Relaxed structures: NaS

One point defect at a time was put into NaS: Na vacancy (site 2 of 2); S vacancy (site 2 of 2); Na interstitial. The perfect cell has 36 atoms. Its lattice was held, and the atoms relaxed.

NaS (P31m), relaxed in PBE (VASP):
{"group": "P31m", "cell": {"a": 7.671, "c": 5.383}, "sites": [["Na", "3c", 0, 0.3105, 0.0001], ["Na", "3c", 0, 0.6439, 0.5], ["S", "1a", 0, 0, 0.3015], ["S", "1a", 0, 0, 0.6984], ["S", "2b", "1/3", "2/3", 0.2], ["S", "2b", "1/3", "2/3", 0.7999]]}

A neutral Na vacancy (site 2 of 2) in NaS (P31m), 36-atom cell, relaxed in PBE (VASP):
35
Lattice="-3.8355 -6.6432 5.383 7.6709 0 5.383 -3.8355 6.6432 5.383" pbc="T T T"
S -0.031 0 1.609
S 0.003 0 3.737
Na 2.469 0 5.273
Na -1.196 -2.026 5.378
Na -1.196 2.026 5.378
S -0.033 -4.364 6.417
S -3.834 -2.237 6.439
S -3.834 2.237 6.439
S -0.033 4.364 6.417
S 3.802 -2.265 6.505
S 3.802 2.265 6.505
S 0.02 0 7.015
Na 4.915 0 8.047
Na -2.455 -4.275 8.064
Na 1.328 -2.375 8.081
Na -2.762 0 8.084
Na 1.328 2.375 8.081
Na -2.455 4.275 8.064
S -0.022 0 9.142
S -3.845 -2.27 9.664
S 3.823 -2.227 9.684
S 3.823 2.227 9.684
S -3.845 2.27 9.664
S -0.054 -4.326 9.754
S -0.054 4.326 9.754
Na 2.596 -4.656 10.63
Na 2.596 4.656 10.63
Na 2.394 0 10.757
Na -1.24 -1.965 10.902
Na -5.189 0 10.869
Na -1.24 1.965 10.902
S 0.147 0 12.429
Na 1.409 -2.381 13.455
Na 1.409 2.381 13.455
S 0.189 0 14.537

A neutral S vacancy (site 2 of 2) in NaS (P31m), 36-atom cell, relaxed in PBE (VASP):
{"group": "R3", "cell": {"a": 13.286, "c": 16.149}, "sites": [["Na", "9b", 0.0996, 0.561, 0.6695], ["Na", "9b", 0.1008, 0.8772, 0.3346], ["Na", "9b", 0.1011, 0.8734, 0.6656], ["Na", "9b", 0.2003, 0.0898, 0.4942], ["Na", "9b", 0.2061, 0.4383, 0.8268], ["Na", "9b", 0.2148, 0.4515, 0.5013], ["S", "3a", 0, 0, 0.0887], ["S", "3a", 0, 0, 0.3897], ["S", "3a", 0, 0, 0.6074], ["S", "3a", 0, 0, 0.7427], ["S", "3a", 0, 0, 0.9547], ["S", "9b", 0.0018, 0.3343, 0.3959], ["S", "9b", 0.0019, 0.6677, 0.4336], ["S", "9b", 0.0031, 0.3336, 0.2627], ["S", "9b", 0.0042, 0.6673, 0.8992]]}

A neutral Na interstitial in NaS (P31m), 36-atom cell, spin-polarized, relaxed in PBE (VASP):
37
Lattice="-3.8355 -6.6432 5.383 7.6709 0 5.383 -3.8355 6.6432 5.383" pbc="T T T"
S 0.033 0.057 1.555
S 0.027 0.047 3.69
Na -2.577 -4.463 5.346
Na -1.102 -1.908 5.363
Na 2.404 0.001 5.399
Na -1.201 2.082 5.399
S -0.068 -4.437 6.52
S -3.809 -2.278 6.52
S 3.818 -2.179 6.49
S -3.796 2.217 6.49
S 3.749 2.236 6.534
S 0.062 4.365 6.534
S 0.013 0.022 7.032
Na 1.353 -2.377 8.075
Na -2.735 -0.017 8.075
Na 4.911 0.019 8.059
Na 1.365 2.364 8.115
Na -2.439 4.263 8.059
Na -2.45 -4.243 8.343
S 0.001 0.003 9.168
S 3.867 -2.267 9.616
S -3.897 2.216 9.616
S 3.847 2.215 9.635
S -0.005 4.439 9.635
S -0.053 -4.418 9.657
S -3.8 -2.255 9.657
Na 2.447 -0.024 10.745
Na -1.244 2.108 10.745
Na 2.642 4.576 10.718
Na 2.354 -4.54 10.799
Na -1.182 -2.047 10.815
Na -5.109 -0.231 10.799
S 0.033 0.057 12.431
Na 1.401 2.426 13.119
Na 1.375 -2.382 13.482
Na -2.75 0 13.482
S 0.041 0.071 14.569
